Computed properties of In4Al2As3Sb3 (C2)

This crystal was modelled from In4Ga2P3Sb3 (C2; itself made from InP by substitution) by replacing P by As, then replacing Ga by Al.

We optimised the atoms and lattice with plane-wave r2SCAN in VASP, keeping the symmetry. We then ran the hybrid HSE06 (VASP) on the result. For comparison we relaxed it with PBEsol (GPAW).

Computing times, on virtual CPUs of a shared server
Method | k-points | One run
r2SCAN (VASP) | 4×4×4 | not given
r2SCAN (GPAW) | 4×4×4 | 4.3 min on 8 CPUs
PBEsol (GPAW) | 4×4×4 | 2.4 min on 6 CPUs
r2SCAN+rVV10 (VASP) | 4×4×4 | not given
HSE06 (VASP) | 3×3×2 | not given
One run is the wall time to compute the 12-atom cell from scratch, at fixed geometry with those k-points, plus any analysis of its bands, orbitals and charges, which differs between methods.

data_In4Al2As3Sb3
_symmetry_space_group_name_H-M 'C2'
_symmetry_Int_Tables_number 5
_cell_length_a 18.5
_cell_length_b 6.205
_cell_length_c 6.189
_cell_angle_alpha 90
_cell_angle_beta 90.54
_cell_angle_gamma 90
loop_
_atom_site_label
_atom_site_fract_x
_atom_site_fract_y
_atom_site_fract_z
As1 0.1602 0.3242 0.4835
As2 0 0.3143 0
Al1 0.0807 0.104 0.2435
In1 0.2477 0.0797 0.7216
In2 0.4174 0.0648 0.2453
Sb1 0 0.8543 0.5
Sb2 0.1651 0.8431 0.0162

Al has 2 As at 2.48 to 2.49 and 2 Sb at 2.66 to 2.68 Å; In has 2 As at 2.65 to 2.68 and 2 Sb at 2.80 to 2.83 Å.

At 0 K, the machine-learned potential MACE-MPA-0 finds no imaginary vibration in a supercell of 24 atoms.

Band gap (eV): r2SCAN gives 0.59, HSE06 gives 0.85, PBEsol gives 0.19
Formation energy (eV/atom): r2SCAN gives −0.339, PBEsol gives −0.173
Volume per atom (Å³): r2SCAN gives 29.60, PBEsol gives 29.11
Harmonic-mean electron mass (m_e): r2SCAN gives 0.046
Harmonic-mean hole mass (m_e): r2SCAN gives 0.10

In r2SCAN the gap is direct; the valence edge is mainly Sb p and As p; the conduction edge is mainly In s, As s and Sb s.